Relaxed structures: Sb

In pure Sb at 2 GPa, every Sb atom was replaced by Cl, As or I. Each began in the structure of Sb, and the atoms and the lattice relaxed at 2 GPa within its symmetry.

Sb (Cmce), at 2 GPa, relaxed in LDA (SIESTA):
{"group": "Cmce", "cell": {"a": 4.282, "b": 11.78, "c": 4.418}, "sites": [["Sb", "8f", 0, 0.1214, 0.5259]]}

Cl (Fmmm), at 2 GPa, relaxed in PBE+D3(BJ) (VASP):
{"group": "Fmmm", "cell": {"a": 3.629, "b": 3.643, "c": 13.399}, "sites": [["Cl", "8i", 0, 0, 0.3693]]}

Cl (Fmmm), at 2 GPa, relaxed in LDA (SIESTA):
{"group": "Fmmm", "cell": {"a": 3.556, "b": 3.596, "c": 12.412}, "sites": [["Cl", "8i", 0, 0, 0.3672]]}

As (Cmce), at 2 GPa, relaxed in LDA (SIESTA):
{"group": "Cmce", "cell": {"a": 3.75, "b": 10.626, "c": 4.117}, "sites": [["As", "8f", 0, 0.1155, 0.5478]]}

I (Fmmm), at 2 GPa, relaxed in PBE+D3(BJ) (VASP):
{"group": "Fmmm", "cell": {"a": 4.175, "b": 4.718, "c": 14.856}, "sites": [["I", "8i", 0, 0, 0.3666]]}

I (Fmmm), at 2 GPa, relaxed in LDA (SIESTA):
{"group": "Fmmm", "cell": {"a": 4.037, "b": 4.786, "c": 14.236}, "sites": [["I", "8i", 0, 0, 0.3659]]}
